Relaxed structures: ZnHg4S2Se3

In ZnHg4S2Se3, every Hg atom was replaced by Be, Mg or Pb. Each began in the structure of ZnHg4S2Se3, and the atoms and the lattice relaxed within its symmetry.

ZnHg4S2Se3 (I-4m2), relaxed in PBEsol (VASP):
{"group": "I-4m2", "cell": {"a": 4.17, "c": 30.016}, "sites": [["Hg", "4e", 0, 0, 0.0875], ["Hg", "4e", 0, 0, 0.3042], ["S", "4f", 0, 0.5, 0.5383], ["Se", "2d", 0, 0.5, 0.75], ["Se", "4f", 0, 0.5, 0.1417], ["Zn", "2b", 0, 0, 0.5]]}

ZnBe4S2Se3 (I-4m2), relaxed in PBEsol (VASP):
{"group": "I-4m2", "cell": {"a": 3.615, "c": 25.704}, "sites": [["Be", "4e", 0, 0, 0.0994], ["Be", "4e", 0, 0, 0.3001], ["S", "4f", 0, 0.5, 0.5555], ["Se", "2d", 0, 0.5, 0.75], ["Se", "4f", 0, 0.5, 0.1498], ["Zn", "2b", 0, 0, 0.5]]}

ZnMg4S2Se3 (I-4m2), relaxed in r2SCAN (VASP):
{"group": "I-4m2", "cell": {"a": 4.075, "c": 28.901}, "sites": [["Mg", "4e", 0, 0, 0.0904], ["Mg", "4e", 0, 0, 0.3033], ["S", "4f", 0, 0.5, 0.5429], ["Se", "2d", 0, 0.5, 0.75], ["Se", "4f", 0, 0.5, 0.1434], ["Zn", "2b", 0, 0, 0.5]]}

ZnMg4S2Se3 (I-4m2), relaxed in PBEsol (VASP):
{"group": "I-4m2", "cell": {"a": 4.062, "c": 28.941}, "sites": [["Mg", "4e", 0, 0, 0.0899], ["Mg", "4e", 0, 0, 0.3035], ["S", "4f", 0, 0.5, 0.5423], ["Se", "2d", 0, 0.5, 0.75], ["Se", "4f", 0, 0.5, 0.1431], ["Zn", "2b", 0, 0, 0.5]]}

ZnPb4S2Se3 (I-4m2), unstable to distortion according to a learned potential, relaxed in PBEsol (VASP):
{"group": "I-4m2", "cell": {"a": 4.335, "c": 34.805}, "sites": [["Pb", "4e", 0, 0, 0.0821], ["Pb", "4e", 0, 0, 0.3059], ["S", "4f", 0, 0.5, 0.5304], ["Se", "2d", 0, 0.5, 0.75], ["Se", "4f", 0, 0.5, 0.1383], ["Zn", "2b", 0, 0, 0.5]]}

ZnPb4S2Se3 (I-4m2), held on the lattice of ZnHg4S2Se3, relaxed in r2SCAN (VASP):
{"group": "I-4m2", "cell": {"a": 4.198, "c": 30.266}, "sites": [["Pb", "4e", 0, 0, 0.0763], ["Pb", "4e", 0, 0, 0.3079], ["S", "4f", 0, 0.5, 0.5238], ["Se", "2d", 0, 0.5, 0.75], ["Se", "4f", 0, 0.5, 0.1342], ["Zn", "2b", 0, 0, 0.5]]}

ZnPb4S2Se3 (I-4m2), held on the lattice of ZnHg4S2Se3, relaxed in PBEsol (VASP):
{"group": "I-4m2", "cell": {"a": 4.172, "c": 29.985}, "sites": [["Pb", "4e", 0, 0, 0.0756], ["Pb", "4e", 0, 0, 0.3081], ["S", "4f", 0, 0.5, 0.5232], ["Se", "2d", 0, 0.5, 0.75], ["Se", "4f", 0, 0.5, 0.1336], ["Zn", "2b", 0, 0, 0.5]]}
